MnPdPt2Ni4 (Pmm2)

MnPdPt2Ni4 was built from MnFePt2Ni4 (Pmm2; itself made from Ni3Fe by substitution) by replacing Fe by Pd.

PBE: plane-wave DFT (VASP), gave the structure
PET-OMat-S: machine-learned potential, relaxed for itself
TPSS: meta-GGA DFT (VASP), at the PBE geometry

Computing times, on virtual CPUs of a shared server
Method | k-points | One run
PBE (VASP) | 10×10×5 | 2.5 min on 12 CPUs
TPSS (VASP) | 10×10×5 | 8.4 min on 12 CPUs
PET-OMat-S | n/a | under 1 s on 1 CPU
One run is the wall time to compute the 8-atom cell from scratch, at fixed geometry with those k-points, plus any analysis of its bands, orbitals and charges, which differs between methods.

The density of states is a broadened average over interpolated bands, and can be 20% or more from the value at the Fermi level itself. The formation energy's elemental references include antiferromagnetic fcc Mn. Bulk MnPdPt2Ni4 was computed with parallel spins. At its relaxed geometry under PBE, one antiparallel start ends about 40 meV per magnetic atom higher, and no other order was tried.

The crystal is orthorhombic (Pmm2). Its primitive cell in extended XYZ format, in Å:
8
Lattice="3.7346 0 0 0 3.7176 0 0 0 7.5239" pbc="T T T"
Mn 0 0 3.817
Pd 0 0 7.436
Ni 1.867 1.859 7.471
Ni 1.867 0 1.873
Ni 0 1.859 5.657
Ni 1.867 0 5.665
Pt 0 1.859 1.857
Pt 1.867 1.859 3.843

Property | PBE | PET-OMat-S | TPSS
Formation energy (eV/atom) | −0.117 | −0.121 | n/a
Spin moment per atom (μB) | 0.87 | n/a | 0.91
Volume per atom (Å³) | 13.06 | 12.97 | n/a
Bulk modulus (GPa) | n/a | 169 | n/a
Density of states at E_F (states/eV per atom) | 1.33 | n/a | 1.20

It has no band gap in PBE, and the states at the Fermi level are mainly Ni d.

At 0 K, PET-OMat-S finds no imaginary vibration in a supercell of 32 atoms.